Computed properties of CdMnTe2 (Cm)

The starting structure is Materials Project mp-1221650.

PBEsol: plane-wave DFT (GPAW), gave the structure
HSE06: hybrid DFT (VASP), at the PBEsol geometry
PBE+U: plane-wave DFT (VASP; U = 4 eV on Mn d, U = 5 eV on Zn d), relaxed for itself

Computing times, on virtual CPUs of a shared server
Method | k-points | One run
PBEsol (GPAW) | 5×3×3 | 3.6 min on 2 CPUs
PBE+U (VASP) | 5×3×3 | not given
r2SCAN (VASP) | 5×3×3 | not given
HSE06 (VASP) | 3×2×2 | not given
One run is the wall time to compute the 8-atom cell from scratch, at fixed geometry with those k-points, plus any analysis of its bands, orbitals and charges, which differs between methods.

Spin-orbit coupling is left out of the properties listed below, though the crystal holds Te. The formation energy's elemental references include antiferromagnetic fcc Mn. Bulk CdMnTe2 was computed with one antiparallel order, which can lower its symmetry. At its relaxed geometry under PBEsol, the parallel order ends about 125 meV per magnetic atom higher, and no other order was tried.

data_CdMnTe2
_symmetry_space_group_name_H-M 'Cm'
_symmetry_Int_Tables_number 8
_cell_length_a 7.668
_cell_length_b 4.505
_cell_length_c 7.712
_cell_angle_alpha 90
_cell_angle_beta 109.26
_cell_angle_gamma 90
loop_
_atom_site_label
_atom_site_fract_x
_atom_site_fract_y
_atom_site_fract_z
Mn1 0.4987 0 0.4947
Cd1 0.0023 0 0.0046
Te1 0.1302 0 0.3894
Te2 0.6188 0 0.8613

Band gap (eV): PBEsol gives 0.92, HSE06 gives 2.27, PBE+U gives 1.18
Formation energy (eV/atom): PBEsol gives −0.138
Volume per atom (Å³): PBEsol gives 31.43, PBE+U gives 35.02
Harmonic-mean electron mass (m_e): PBE+U gives 0.120

In PBEsol the gap is indirect; the valence edge is mainly Mn d and Te p; the conduction edge is mainly Mn d.

The measured band gap is 2.1 eV at 293 K (Caraman et al., 2006; one of 2 reports; on samples of about this composition whose sites are disordered), while HSE06 gives 2.27 eV.

At 0 K, the machine-learned potential PET-OMat-S+D3(BJ) finds no imaginary vibration in a supercell of 64 atoms.